Relaxed structures: MnO2

In MnO2, a fraction x of the O atoms was replaced by S. Every composition used one cell of 12 atoms with 8 of these sites, and the atoms and the lattice relaxed.

MnS2 (Pnma), spin-polarized, not the ground state, relaxed in PBEsol (VASP):
{"group": "Pnma", "cell": {"a": 10.055, "b": 3.299, "c": 5.751}, "sites": [["Mn", "4c", 0.1315, 0.75, 0.5862], ["S", "4c", 0.0039, 0.75, 0.2632], ["S", "4c", 0.2363, 0.75, 0.9478]]}
